Relaxed structures: RuCuAl2

Films of RuCuAl2 with (110) faces were cut to different thicknesses. Each has the bulk's composition, and bare surfaces. Indices refer to the conventional cell of the ordered crystal (Cmme). The in-plane lattice was held at the bulk's, and all atoms relaxed.

The (110) surface of RuCuAl2 (Cmme), 4.3 Å film, relaxed in PBEsol (GPAW):
8
Lattice="5.117 0 0 0 4.7936 0 0 0 15.1478" pbc="T T F"
Al 4.017 1.806 6.372
Al 2.42 4.177 6.409
Cu 5.109 4.12 6.492
Ru 1.457 1.78 6.749
Ru 3.66 0.335 8.399
Al 2.697 2.731 8.739
Cu 0.008 2.788 8.656
Al 1.1 0.309 8.776

The (110) surface of RuCuAl2 (Cmme), 6.4 Å film, relaxed in PBEsol (GPAW):
12
Lattice="5.117 0 0 0 4.7936 0 0 0 17.2957" pbc="T T F"
Al 2.52 4.187 6.399
Al 4.117 1.787 6.453
Cu 0.04 4.135 6.529
Ru 1.559 1.749 6.648
Al 1.024 0.388 8.648
Ru 3.605 0.388 8.648
Al 2.6 2.784 8.648
Cu 5.113 2.784 8.648
Ru 1.559 3.82 10.648
Cu 0.04 1.434 10.767
Al 4.117 3.782 10.842
Al 2.52 1.382 10.896

The (110) surface of RuCuAl2 (Cmme), 8.6 Å film, relaxed in PBEsol (GPAW):
16
Lattice="5.117 0 0 0 4.7936 0 0 0 19.4435" pbc="T T F"
Al 3.939 1.788 6.43
Al 2.341 4.173 6.391
Cu 4.996 4.124 6.547
Ru 1.373 1.732 6.649
Ru 3.466 0.374 8.578
Cu 5.012 2.748 8.647
Al 2.464 2.79 8.635
Al 0.899 0.354 8.73
Al 4.218 3.875 10.714
Al 2.653 1.439 10.809
Cu 0.105 1.481 10.797
Ru 1.652 3.855 10.865
Ru 3.744 2.498 12.795
Cu 0.121 0.105 12.896
Al 1.178 2.441 13.013
Al 2.776 0.056 13.053
